Relaxed structures: TiO2

Films of TiO2 with (100) faces were cut to different thicknesses. Each has the bulk's composition, and bare surfaces. The in-plane lattice was held at the bulk's, and all atoms relaxed.

The (100) surface of TiO2 (Pbcn), 4.5 Å film, relaxed in LDA (VASP):
12
Lattice="4.8539 0 0 0 5.4453 0 0 0 17.3085" pbc="T T F"
O 2.953 3.574 6.505
O 0.526 4.594 6.505
Ti 1.54 3.483 7.567
Ti 3.967 4.685 7.567
O 4.666 0.699 8.656
O 2.239 2.023 8.656
O 4.666 3.422 8.652
O 2.239 4.746 8.652
Ti 1.54 0.76 9.742
Ti 3.967 1.962 9.742
O 2.953 0.851 10.803
O 0.526 1.871 10.803

The (100) surface of TiO2 (Pbcn), 6.8 Å film, relaxed in LDA (VASP):
18
Lattice="4.8539 0 0 0 5.4453 0 0 0 19.5609" pbc="T T F"
O 3.047 3.568 6.516
O 0.62 4.6 6.516
Ti 1.634 3.46 7.57
Ti 4.061 4.708 7.57
O 4.733 3.38 8.607
O 2.306 4.788 8.607
O 4.696 0.733 8.711
O 2.269 1.99 8.711
Ti 1.435 0.596 9.78
Ti 3.862 2.127 9.78
O 3.028 0.733 10.85
O 0.601 1.99 10.85
O 2.992 3.38 10.954
O 0.565 4.788 10.954
Ti 1.237 3.46 11.991
Ti 3.663 4.708 11.991
O 4.677 3.568 13.045
O 2.25 4.6 13.045

The (100) surface of TiO2 (Pbcn), 9.0 Å film, relaxed in LDA (VASP):
24
Lattice="4.8539 0 0 0 5.4453 0 0 0 21.8135" pbc="T T F"
O 3.008 3.57 6.514
O 0.581 4.598 6.514
Ti 1.598 3.452 7.568
Ti 4.025 4.716 7.568
O 4.694 3.376 8.601
O 2.267 4.792 8.601
O 4.659 0.729 8.718
O 2.233 1.994 8.718
Ti 1.343 0.533 9.789
Ti 3.77 2.19 9.789
O 3.016 0.712 10.818
O 0.589 2.011 10.818
O 3.016 3.435 10.995
O 0.589 4.733 10.995
Ti 1.343 3.255 12.025
Ti 3.77 4.913 12.025
O 4.659 3.451 13.096
O 2.233 4.717 13.096
O 4.694 0.653 13.213
O 2.267 2.069 13.213
Ti 1.598 0.73 14.245
Ti 4.025 1.993 14.245
O 3.008 0.847 15.3
O 0.581 1.875 15.3
